Relaxed structures: Ge3Si3N8

A uniaxial stress strained Ge3Si3N8 along [0001]. Positive strain is tensile. The atoms and the rest of the lattice relaxed, so that the only stress is the imposed one.

Ge3Si3N8 (P-6), relaxed in PBE (GPAW):
{"group": "P-6", "cell": {"a": 7.915, "c": 3.026}, "sites": [["Ge", "3k", 0.1696, 0.3986, 0.5], ["N", "1d", "1/3", "2/3", 0.5], ["N", "1e", "2/3", "1/3", 0], ["N", "3j", 0.016, 0.3128, 0], ["N", "3k", 0.3467, 0.3061, 0.5], ["Si", "3j", 0.4137, 0.2387, 0]]}

Ge3Si3N8 (P-6), -2% uniaxial strain along [0001], relaxed in PBE (GPAW):
{"group": "P-6", "cell": {"a": 7.946, "c": 2.966}, "sites": [["Ge", "3k", 0.17, 0.3997, 0.5], ["N", "1d", "1/3", "2/3", 0.5], ["N", "1e", "2/3", "1/3", 0], ["N", "3j", 0.014, 0.3125, 0], ["N", "3k", 0.3469, 0.3085, 0.5], ["Si", "3j", 0.4147, 0.2396, 0]]}

Ge3Si3N8 (P-6), -1% uniaxial strain along [0001], relaxed in PBE (GPAW):
{"group": "P-6", "cell": {"a": 7.931, "c": 2.996}, "sites": [["Ge", "3k", 0.1698, 0.3991, 0.5], ["N", "1d", "1/3", "2/3", 0.5], ["N", "1e", "2/3", "1/3", 0], ["N", "3j", 0.015, 0.3127, 0], ["N", "3k", 0.3468, 0.3073, 0.5], ["Si", "3j", 0.4142, 0.2391, 0]]}

Ge3Si3N8 (P-6), +1% uniaxial strain along [0001], relaxed in PBE (GPAW):
{"group": "P-6", "cell": {"a": 7.9, "c": 3.057}, "sites": [["Ge", "3k", 0.1694, 0.398, 0.5], ["N", "1d", "1/3", "2/3", 0.5], ["N", "1e", "2/3", "1/3", 0], ["N", "3j", 0.017, 0.3129, 0], ["N", "3k", 0.3466, 0.305, 0.5], ["Si", "3j", 0.4132, 0.2382, 0]]}

Ge3Si3N8 (P-6), +2% uniaxial strain along [0001], relaxed in PBE (GPAW):
{"group": "P-6", "cell": {"a": 7.884, "c": 3.087}, "sites": [["Ge", "3k", 0.1693, 0.3974, 0.5], ["N", "1d", "1/3", "2/3", 0.5], ["N", "1e", "2/3", "1/3", 0], ["N", "3j", 0.018, 0.313, 0], ["N", "3k", 0.3465, 0.3038, 0.5], ["Si", "3j", 0.4127, 0.2377, 0]]}

Ge3Si3N8 (P-6), +2% uniaxial strain along [0001], other dimensions held, relaxed in PBE (GPAW):
{"group": "P-6", "cell": {"a": 7.915, "c": 3.087}, "sites": [["Ge", "3k", 0.269, 0.1057, 0.5], ["N", "1b", 0, 0, 0.5], ["N", "1c", "1/3", "2/3", 0], ["N", "3j", 0.3527, 0.0377, 0], ["N", "3k", 0.0128, 0.6363, 0.5], ["Si", "3j", 0.0794, 0.5703, 0]]}
